Relaxed structures: HfZr2MoC4

In HfZr2MoC4, one Mo atom in 4 was replaced by Mn, Ta or W. All runs used one cell of 32 atoms, in which the atoms and the lattice relaxed.

HfZr2MoC4 (R3m), relaxed in PBEsol:
{"group": "R3m", "cell": {"a": 3.226, "c": 31.588}, "sites": [["C", "3a", 0, 0, 0.2534], ["C", "3a", 0, 0, 0.5024], ["C", "3a", 0, 0, 0.7488], ["C", "3a", 0, 0, 0.9954], ["Hf", "3a", 0, 0, 0.8777], ["Mo", "3a", 0, 0, 0.6248], ["Zr", "3a", 0, 0, 0.1254], ["Zr", "3a", 0, 0, 0.3722]]}

HfZr2MoC4 (R3m), relaxed in HSE06:
{"group": "R3m", "cell": {"a": 3.237, "c": 31.67}, "sites": [["C", "3a", 0, 0, 0.2536], ["C", "3a", 0, 0, 0.5022], ["C", "3a", 0, 0, 0.7488], ["C", "3a", 0, 0, 0.9955], ["Hf", "3a", 0, 0, 0.8778], ["Mo", "3a", 0, 0, 0.6249], ["Zr", "3a", 0, 0, 0.1253], ["Zr", "3a", 0, 0, 0.3721]]}

HfZr2MoC4 (R3m), relaxed in HSE03:
{"group": "R3m", "cell": {"a": 3.238, "c": 31.694}, "sites": [["C", "3a", 0, 0, 0.0045], ["C", "3a", 0, 0, 0.2513], ["C", "3a", 0, 0, 0.4978], ["C", "3a", 0, 0, 0.7464], ["Hf", "3a", 0, 0, 0.1222], ["Mo", "3a", 0, 0, 0.3751], ["Zr", "3a", 0, 0, 0.6279], ["Zr", "3a", 0, 0, 0.8747]]}

Mn substituting for Mo in HfZr2MoC4 (R3m), 1 in 4, spin-polarized, relaxed in r2SCAN:
{"group": "R3m", "cell": {"a": 6.515, "c": 31.589}, "sites": [["C", "3a", 0, 0, 0.247], ["C", "3a", 0, 0, 0.5042], ["C", "3a", 0, 0, 0.7514], ["C", "3a", 0, 0, 0.9973], ["C", "9b", 0.0007, 0.5003, 0.7513], ["C", "9b", 0.0027, 0.5013, 0.5054], ["C", "9b", 0.1671, 0.3341, 0.3307], ["C", "9b", 0.1681, 0.3361, 0.5794], ["Hf", "3a", 0, 0, 0.6222], ["Hf", "9b", 0.0014, 0.5007, 0.6215], ["Mn", "3a", 0, 0, 0.8753], ["Mo", "9b", 0.0008, 0.5004, 0.8752], ["Zr", "3a", 0, 0, 0.1278], ["Zr", "3a", 0, 0, 0.3745], ["Zr", "9b", 0.1667, 0.3334, 0.7079], ["Zr", "9b", 0.1672, 0.3344, 0.4619]]}

Mn substituting for Mo in HfZr2MoC4 (R3m), 1 in 4, spin-polarized, relaxed in PBEsol:
{"group": "R3m", "cell": {"a": 6.456, "c": 31.337}, "sites": [["C", "3a", 0, 0, 0.2468], ["C", "3a", 0, 0, 0.5043], ["C", "3a", 0, 0, 0.7515], ["C", "3a", 0, 0, 0.9973], ["C", "9b", 0.0006, 0.5003, 0.7514], ["C", "9b", 0.0044, 0.5022, 0.5058], ["C", "9b", 0.167, 0.3341, 0.3307], ["C", "9b", 0.1689, 0.3377, 0.5789], ["Hf", "3a", 0, 0, 0.6219], ["Hf", "9b", 0.0014, 0.5007, 0.6215], ["Mn", "3a", 0, 0, 0.8754], ["Mo", "9b", 0.0005, 0.5003, 0.8752], ["Zr", "3a", 0, 0, 0.1281], ["Zr", "3a", 0, 0, 0.3746], ["Zr", "9b", 0.1667, 0.3333, 0.7079], ["Zr", "9b", 0.1672, 0.3344, 0.4619]]}

Ta substituting for Mo in HfZr2MoC4 (R3m), 1 in 4, relaxed in r2SCAN:
{"group": "R3m", "cell": {"a": 6.51, "c": 31.913}, "sites": [["C", "3a", 0, 0, 0.0021], ["C", "3a", 0, 0, 0.2491], ["C", "3a", 0, 0, 0.4958], ["C", "3a", 0, 0, 0.7528], ["C", "9b", 0, 0.5, 0.0023], ["C", "9b", 0.0002, 0.5001, 0.249], ["C", "9b", 0.0014, 0.5007, 0.7527], ["C", "9b", 0.167, 0.3339, 0.8294], ["Hf", "3a", 0, 0, 0.3777], ["Hf", "9b", 0.0007, 0.5003, 0.3772], ["Mo", "9b", 0.1675, 0.335, 0.4582], ["Ta", "3a", 0, 0, 0.1244], ["Zr", "3a", 0, 0, 0.6254], ["Zr", "3a", 0, 0, 0.8725], ["Zr", "9b", 0.1667, 0.3334, 0.9588], ["Zr", "9b", 0.1669, 0.3339, 0.2059]]}

Ta substituting for Mo in HfZr2MoC4 (R3m), 1 in 4, relaxed in PBEsol:
{"group": "R3m", "cell": {"a": 6.457, "c": 31.691}, "sites": [["C", "3a", 0, 0, 0.247], ["C", "3a", 0, 0, 0.5043], ["C", "3a", 0, 0, 0.751], ["C", "3a", 0, 0, 0.9979], ["C", "9b", 0, 0.5, 0.9978], ["C", "9b", 0.1668, 0.3335, 0.0844], ["C", "9b", 0.1668, 0.3336, 0.5805], ["C", "9b", 0.1668, 0.3336, 0.8373], ["Hf", "3a", 0, 0, 0.6225], ["Hf", "9b", 0.1669, 0.3339, 0.9561], ["Mo", "9b", 0.0012, 0.5006, 0.8752], ["Ta", "3a", 0, 0, 0.8755], ["Zr", "3a", 0, 0, 0.1274], ["Zr", "3a", 0, 0, 0.3746], ["Zr", "9b", 0, 0.5, 0.3746], ["Zr", "9b", 0.0004, 0.5002, 0.1274]]}

W substituting for Mo in HfZr2MoC4 (R3m), 1 in 4, relaxed in r2SCAN (doubtful: the cells may differ in a second way, such as a distortion that only some of them made, so their differences needn't come from the stated change):
{"group": "R3m", "cell": {"a": 6.518, "c": 31.778}, "sites": [["C", "3a", 0, 0, 0.0021], ["C", "3a", 0, 0, 0.2492], ["C", "3a", 0, 0, 0.4938], ["C", "3a", 0, 0, 0.75], ["C", "9b", 0.0012, 0.5006, 0.2489], ["C", "9b", 0.0017, 0.5009, 0.0025], ["C", "9b", 0.002, 0.501, 0.4964], ["C", "9b", 0.0086, 0.5043, 0.7539], ["Hf", "3a", 0, 0, 0.3802], ["Hf", "9b", 0.002, 0.501, 0.377], ["Mo", "9b", 0.1831, 0.3661, 0.4589], ["W", "3a", 0, 0, 0.1224], ["Zr", "3a", 0, 0, 0.6246], ["Zr", "3a", 0, 0, 0.8741], ["Zr", "9b", 0.167, 0.334, 0.2047], ["Zr", "9b", 0.1675, 0.3351, 0.9589]]}

W substituting for Mo in HfZr2MoC4 (R3m), 1 in 4, relaxed in PBEsol (doubtful: the cells may differ in a second way, such as a distortion that only some of them made, so their differences needn't come from the stated change):
{"group": "R3m", "cell": {"a": 6.462, "c": 31.545}, "sites": [["C", "3a", 0, 0, 0.2492], ["C", "3a", 0, 0, 0.5066], ["C", "3a", 0, 0, 0.751], ["C", "3a", 0, 0, 0.9979], ["C", "9b", 0.1672, 0.3343, 0.8372], ["C", "9b", 0.1672, 0.3344, 0.0845], ["C", "9b", 0.1673, 0.3347, 0.3309], ["C", "9b", 0.1693, 0.3387, 0.5791], ["Hf", "3a", 0, 0, 0.6206], ["Hf", "9b", 0.1673, 0.3346, 0.9561], ["Mo", "9b", 0.0253, 0.5127, 0.8748], ["W", "3a", 0, 0, 0.8765], ["Zr", "3a", 0, 0, 0.1266], ["Zr", "3a", 0, 0, 0.3751], ["Zr", "9b", 0.0005, 0.5003, 0.1284], ["Zr", "9b", 0.0011, 0.5006, 0.3745]]}

W substituting for Mo in HfZr2MoC4 (R3m), 1 in 4, relaxed in HSE06 (doubtful: the cells may differ in a second way, such as a distortion that only some of them made, so their differences needn't come from the stated change):
{"group": "R3m", "cell": {"a": 6.492, "c": 31.643}, "sites": [["C", "3a", 0, 0, 0.0018], ["C", "3a", 0, 0, 0.2491], ["C", "3a", 0, 0, 0.4933], ["C", "3a", 0, 0, 0.7499], ["C", "9b", 0.0014, 0.5007, 0.2488], ["C", "9b", 0.0019, 0.5009, 0.0023], ["C", "9b", 0.0032, 0.5016, 0.4966], ["C", "9b", 0.0083, 0.5042, 0.7545], ["Hf", "3a", 0, 0, 0.3804], ["Hf", "9b", 0.002, 0.501, 0.377], ["Mo", "9b", 0.1848, 0.3696, 0.459], ["W", "3a", 0, 0, 0.1226], ["Zr", "3a", 0, 0, 0.6245], ["Zr", "3a", 0, 0, 0.8742], ["Zr", "9b", 0.1672, 0.3345, 0.2044], ["Zr", "9b", 0.1676, 0.3353, 0.9587]]}

W substituting for Mo in HfZr2MoC4 (R3m), 1 in 4, relaxed in HSE03 (doubtful: the cells may differ in a second way, such as a distortion that only some of them made, so their differences needn't come from the stated change):
{"group": "R3m", "cell": {"a": 6.495, "c": 31.655}, "sites": [["C", "3a", 0, 0, 0.25], ["C", "3a", 0, 0, 0.5067], ["C", "3a", 0, 0, 0.751], ["C", "3a", 0, 0, 0.9981], ["C", "9b", 0.1674, 0.3347, 0.0845], ["C", "9b", 0.1676, 0.3352, 0.3311], ["C", "9b", 0.1681, 0.3362, 0.8368], ["C", "9b", 0.1707, 0.3415, 0.5789], ["Hf", "3a", 0, 0, 0.6196], ["Hf", "9b", 0.1677, 0.3353, 0.9563], ["Mo", "9b", 0.0355, 0.5177, 0.8743], ["W", "3a", 0, 0, 0.8773], ["Zr", "3a", 0, 0, 0.1258], ["Zr", "3a", 0, 0, 0.3755], ["Zr", "9b", 0.001, 0.5005, 0.1289], ["Zr", "9b", 0.0019, 0.5009, 0.3746]]}
